Relaxed structures: ZrN

Films of ZrN with (10-10) faces were cut to different thicknesses. Each has the bulk's composition, and bare surfaces. The in-plane lattice was held at the bulk's, and all atoms relaxed.

The (10-10) surface of ZrN (P63/mmc), 5.5 Å film, relaxed in PBE (VASP):
8
Lattice="5.4952 0 0 0 3.1938 0 0 0 17.6098" pbc="T T F"
Zr 4.121 0 6.771
N 2.765 1.597 7.395
N 5.478 1.597 7.395
Zr 1.374 0 8.209
Zr 4.121 1.597 9.401
N 0.017 0 10.215
N 2.731 0 10.215
Zr 1.374 1.597 10.839

The (10-10) surface of ZrN (P63/mmc), 8.3 Å film, relaxed in PBE (VASP):
12
Lattice="5.4952 0 0 0 3.1938 0 0 0 20.3757" pbc="T T F"
Zr 4.121 0 6.728
N 2.754 1.597 7.402
N 5.488 1.597 7.402
Zr 1.374 0 8.241
Zr 4.121 1.597 9.306
N 0 0 10.188
N 2.748 0 10.188
Zr 1.374 1.597 11.07
Zr 4.121 0 12.135
N 0.007 1.597 12.974
N 2.741 1.597 12.974
Zr 1.374 0 13.648

The (10-10) surface of ZrN (P63/mmc), 11.1 Å film, relaxed in PBE (VASP):
16
Lattice="5.4952 0 0 0 3.1938 0 0 0 23.1416" pbc="T T F"
Zr 4.121 0 6.725
N 2.754 1.597 7.4
N 5.489 1.597 7.4
Zr 1.374 0 8.243
Zr 4.121 1.597 9.296
N 0.011 0 10.192
N 2.737 0 10.192
Zr 1.374 1.597 11.083
Zr 4.121 0 12.059
N 2.758 1.597 12.95
N 5.485 1.597 12.95
Zr 1.374 0 13.845
Zr 4.121 1.597 14.899
N 0.006 0 15.741
N 2.741 0 15.741
Zr 1.374 1.597 16.416

The (10-10) surface of ZrN (P63/mmc), 13.8 Å film, relaxed in PBE (VASP):
20
Lattice="5.4952 0 0 0 3.1938 0 0 0 25.9075" pbc="T T F"
Zr 4.121 0 6.726
N 2.754 1.597 7.401
N 5.489 1.597 7.401
Zr 1.374 0 8.245
Zr 4.121 1.597 9.297
N 0.013 0 10.187
N 2.734 0 10.187
Zr 1.374 1.597 11.094
Zr 4.121 0 12.041
N 0 1.597 12.954
N 2.748 1.597 12.954
Zr 1.374 0 13.867
Zr 4.121 1.597 14.814
N 2.761 0 15.721
N 5.482 0 15.721
Zr 1.374 1.597 16.61
Zr 4.121 0 17.663
N 0.007 1.597 18.506
N 2.741 1.597 18.506
Zr 1.374 0 19.182
